Orthorhombic Mn3Co2PtGe6 from first principles

This crystal was built from MnCoGe2 (P6/mmm; itself made from FeGe by substitution) by replacing 33.3% of the Co by Ir in an ordered pattern, then replacing Ir by Pt.

Method
The geometry is from PBEsol (420 eV cutoff) under symmetry constraints. Single-point runs followed with r2SCAN. Values from the machine-learned potential PET-OMat-S follow a separate relaxation.

Computing times, on virtual CPUs of a shared Intel Xeon (Granite Rapids) server
Method | k-points | One run
PBEsol | 7×7×4 | 93 s on 6 CPUs
r2SCAN | 7×7×4 | 6.2 min on 4 CPUs
PET-OMat-S | n/a | under 1 s on 1 CPU
One run is the wall time to compute the 12-atom cell from scratch, at fixed geometry with those k-points, plus any analysis of its bands, orbitals and charges, which differs between methods.

A machine-learned potential finds that this structure, once disturbed, distorts and gains at least 17 meV per atom. The formation energy's elemental references include antiferromagnetic fcc Mn. Bulk Mn3Co2PtGe6 was computed with parallel spins. At its relaxed geometry under PBEsol, the lower of two antiparallel starts ends within 15 meV per magnetic atom, so the true order is left open.

Structure
The crystal is orthorhombic (Cmmm). Its primitive cell in extended XYZ format, in Å:
12
Lattice="5.0739 0 0 -2.5369 4.3636 0 0 0 7.9278" pbc="T T T"
Mn 2.537 0 3.964
Mn 1.268 2.182 3.964
Mn -1.268 2.182 3.964
Pt 2.537 0 0
Co 1.268 2.182 0
Co -1.268 2.182 0
Ge 0 0 0
Ge 0 2.791 1.993
Ge 2.537 1.573 1.993
Ge 0 0 3.964
Ge 0 2.791 5.935
Ge 2.537 1.573 5.935

Properties
Property | Method and value
Formation energy (eV/atom) | PBEsol gives −0.205, PET-OMat-S gives −0.177
Spin moment per atom (μB) | PBEsol gives 0.43, r2SCAN gives 0.49
Volume per atom (Å³) | PBEsol gives 14.63, PET-OMat-S gives 15.25
Bulk modulus (GPa) | PET-OMat-S gives 146

It has no band gap in PBEsol, and the states at the Fermi level are mainly Mn d and Co d.

Stability
At 0 K, PET-OMat-S finds it unstable, with imaginary vibration at the zone centre (down to 135i cm⁻¹).